Na12In2CuAgO8 (Amm2)

Na12In2CuAgO8 was derived from Na6AuCuO4 (Cmmm; itself made from Na3AuO2 by substitution) by replacing 50% of the Cu by Ag in an ordered pattern, then replacing Au by In.

The DFT code relaxed the cell in PBE, with the DFT code's soft PAW datasets, plane waves to 420 eV, Gaussian smearing of 0.1 eV. A copy was also relaxed with the machine-learned potential MACE-MPA-0 and r2SCAN.

Computing times, on virtual CPUs of a shared Intel Xeon (Granite Rapids) server
Method | k-points | One run
PBE | 3×3×7 | 2.5 min on 2 CPUs
r2SCAN | 3×3×7 | 2.1 min on 2 CPUs
HSE06 | 2×2×4 | 6.8 min on 4 CPUs
MACE-MPA-0 | n/a | under 1 s on 1 CPU
One run is the wall time to compute the 24-atom cell from scratch, at fixed geometry with those k-points, plus any analysis of its bands, orbitals and charges, which differs between methods.

An atom moved by 0.8 Å as the cell relaxed, so its bonds may not be those that it was built with. A machine-learned potential finds that this structure, once disturbed, distorts and gains at least 25 meV per atom. The density of states is a broadened average over interpolated bands, and can be 20% or more from the value at the Fermi level itself.

Property | PBE | MACE-MPA-0 | r2SCAN
Formation energy (eV/atom) | −1.048 | −1.186 | −1.164
Volume per atom (Å³) | 18.61 | 18.60 | 17.69
Bulk modulus (GPa) | n/a | 35 | n/a
Density of states within 0.4 eV of E_F (states/eV per atom) | 0.15 | n/a | 0.14

It has no band gap in PBE.

At 0 K, MACE-MPA-0 finds a vibration that is very soft or unstable.

data_Na12In2CuAgO8
_symmetry_space_group_name_H-M 'Amm2'
_symmetry_Int_Tables_number 38
_cell_length_a 4.585
_cell_length_b 13.836
_cell_length_c 14.079
_cell_angle_alpha 90
_cell_angle_beta 90
_cell_angle_gamma 90
loop_
_atom_site_label
_atom_site_fract_x
_atom_site_fract_y
_atom_site_fract_z
O1 0 0.3355 0.3569
O2 0 0.1587 0.1435
O3 0.5 0.3528 0.1597
O4 0.5 0.1314 0.3391
Na1 0.5 0.1538 0.4988
Na2 0 0.3231 0.1753
Na3 0.5 0.319 0.3288
Na4 0 0.1688 0.3256
Na5 0.5 0.1745 0.1698
Na6 0 0 0.1945
Na7 0 0 0.8104
Ag1 0.5 0 0.6616
Cu1 0.5 0 0.3392
In1 0 0.3912 0.4997